Relaxed structures: Hf2SeTe3

In Hf2SeTe3, a fraction x of the Se atoms was replaced by S. Every composition used one cell of 12 atoms with 2 of these sites, and the atoms and the lattice relaxed.

Hf2SeTe3 (P-3m1), relaxed in rev-vdW-DF2 (Quantum ESPRESSO):
{"group": "P-3m1", "cell": {"a": 7.771, "c": 6.707}, "sites": [["Hf", "1a", 0, 0, 0], ["Hf", "3e", 0, 0.5, 0], ["Se", "2d", "1/3", "2/3", 0.2228], ["Te", "6i", 0.1667, 0.3334, 0.7295]]}

Hf2SeTe3 (P-3m1), relaxed in optPBE-vdW (VASP):
{"group": "P-3m1", "cell": {"a": 7.861, "c": 6.901}, "sites": [["Hf", "1a", 0, 0, 0], ["Hf", "3e", 0, 0.5, 0], ["Se", "2d", "1/3", "2/3", 0.2151], ["Te", "6i", 0.1666, 0.3331, 0.7372]]}

Hf4SeSTe6 (P3m1), relaxed in rev-vdW-DF2 (Quantum ESPRESSO):
{"group": "P3m1", "cell": {"a": 7.735, "c": 6.725}, "sites": [["Hf", "1b", "1/3", "2/3", 0.9983], ["Hf", "3d", 0.3297, 0.1648, 0.9964], ["S", "1a", 0, 0, 0.8033], ["Se", "1c", "2/3", "1/3", 0.2184], ["Te", "3d", 0.1669, 0.3339, 0.2699], ["Te", "3d", 0.5001, 0.0001, 0.7269]]}

Hf4SeSTe6 (P3m1), relaxed in optPBE-vdW (VASP):
{"group": "P3m1", "cell": {"a": 7.817, "c": 6.918}, "sites": [["Hf", "1b", "1/3", "2/3", 0.9983], ["Hf", "3d", 0.3295, 0.1647, 0.9965], ["S", "1a", 0, 0, 0.8107], ["Se", "1c", "2/3", "1/3", 0.2111], ["Te", "3d", 0, 0.5, 0.7344], ["Te", "3d", 0.1671, 0.3343, 0.2625]]}

Hf2STe3 (P-3m1), relaxed in rev-vdW-DF2 (Quantum ESPRESSO):
{"group": "P-3m1", "cell": {"a": 7.692, "c": 6.75}, "sites": [["Hf", "1a", 0, 0, 0], ["Hf", "3e", 0, 0.5, 0], ["S", "2d", "1/3", "2/3", 0.1925], ["Te", "6i", 0.1664, 0.3329, 0.7275]]}
